Sm4Fe3B6 (R-3m)

The starting structure is Materials Project mp-1104274.

VASP relaxed the atoms and the lattice in PBE, with PBE PAW potentials (B, Fe_pv, Sm_3), a 520 eV cutoff, Gaussian smearing of 0.1 eV and 6×6×6 k-points along the computed cell's own vectors. The spins are collinear and spin–orbit coupling is left out, so no moment has an orbital part. An atom's moment is the part within a sphere round it, so the atoms' moments needn't add up to the cell's. In a test, such moments on V to Ni lay typically 0.2 to 0.4 μB from measured ordered moments. In a test, a search of spin orders like the one below ended with antiparallel spins for three in four known antiferromagnets, and with parallel ones for seven in eight ferromagnets.

Computing times, on virtual CPUs of a shared server
Method | k-points | Work | Runs | Total CPU time
PBE (VASP) | 6×6×6 | 1 cell of 13 atoms, relaxed | 6 | 8.9 h
A total includes any relaxation, mostly from another method's geometry, and further runs for band edges, spin states, other properties or references, whose cells and meshes can differ.

The 4f electrons of Sm are frozen in the core, as in Sm³⁺, so no computed moment includes theirs. By Hund's rules the free ion has 0.71 μB, from spin and orbit together, and a crystal's field can lower that. The PBE formation energy is against the pure elements, each relaxed by the same method, and has no fitted corrections. In a test on known compounds, such values lay typically 0.05 eV per atom from measured enthalpies, and over 0.18 in one case of ten. It doesn't show whether the crystal is stable against other compounds.

The crystal is trigonal, R-3m (No. 166, hexagonal axes), with a = 5.366 Å, c = 22.379 Å. These and the sites are of the conventional cell, and the computed one has 13 atoms.

Element | Site | Position | Spin moment in PBE, without the 4f electrons of Sm (μB)
B | 18g | 0, 0.3332, 1/2 | 0.00
Fe | 3a | 0, 0, 0 | 2.97
Fe | 6c | 0, 0, 0.1153 | 0.15
Sm | 6c | 0, 0, 0.2563 | −0.09
Sm | 6c | 0, 0, 0.4115 | −0.08

Net spin moment of the 13-atom cell, without the 4f electrons of Sm: PBE gives 2.43 μB
Formation energy: PBE gives −0.336 eV/atom
Volume: PBE gives 14.31 Å³ per atom

In PBE the state given has parallel spins, and no gap or one of under 0.1 eV. Its spins started with sizes of 3 μB on Fe. The crystal was first relaxed from a start with parallel spins, and two other patterns of signs were then tried at that geometry. The first state is the one given. The nearest other had antiparallel spins that cancel, and lay 2 meV per atom of Fe above it. So small a difference leaves the true order open. The relaxation kept the symmetry of the atoms and their starting spins. Any distortions of under 0.02 Å were then averaged out.